Relaxed structures: HfTiO4

The amount of N in HfTiO4 was varied, by putting it in place of one O atom (next to 2 Ti) in cells of 24 and 12 atoms. In each cell the atoms and the lattice relaxed.

N substituting for O (next to 2 Ti) in HfTiO4 (Pmc21), 6.25% N, spin-polarized, relaxed in PBEsol (VASP):
24
Lattice="-3.8756 0.017 -6.2318 3.8756 0.017 -6.2318 0 -9.2247 0.0265" pbc="T T T"
Hf -0.004 -8.062 -12.405
O 0.014 -5.933 -12.409
O -0.033 -9.105 -10.789
O 0.013 -3.231 -9.392
Ti 1.938 -3.613 -9.316
O -1.938 -1.694 -9.324
Hf -0.002 -1.101 -9.32
O -1.938 -4.63 -7.874
O 1.938 -4.586 -7.757
O 0.007 -0.069 -7.698
O -1.938 -7.542 -6.292
O 1.938 -7.487 -6.304
Ti -1.938 -5.574 -6.305
Hf 0.004 -8.079 -6.173
O -0.014 -5.95 -6.177
Ti 1.938 -5.531 -6.241
N -1.938 -4.591 -4.699
O 1.938 -4.579 -4.7
O 0.033 -9.122 -4.557
O -0.013 -3.248 -3.16
Ti 1.938 -3.667 -3.143
O -1.938 -1.662 -3.117
Hf 0.002 -1.118 -3.088
O -0.007 -0.086 -1.467

N substituting for O (next to 2 Ti) in HfTiO4 (Pmc21), 12.5% N, spin-polarized, relaxed in PBEsol (VASP):
12
Lattice="-3.8763 0 0 0 0.0472 -6.2627 0 -9.2477 0.0711" pbc="T T T"
Hf 0 -8.078 -6.183
O 0 -5.936 -6.165
N -1.938 -4.584 -4.666
O 0 0.029 -4.699
O 0 -3.241 -3.165
Ti -1.938 -3.627 -3.053
O -1.938 -1.661 -3.055
Hf 0 -1.099 -3.136
O 0 -9.23 -1.497
O -1.938 -4.616 -1.535
O -1.938 -7.563 0.015
Ti -1.938 -5.597 -0.01
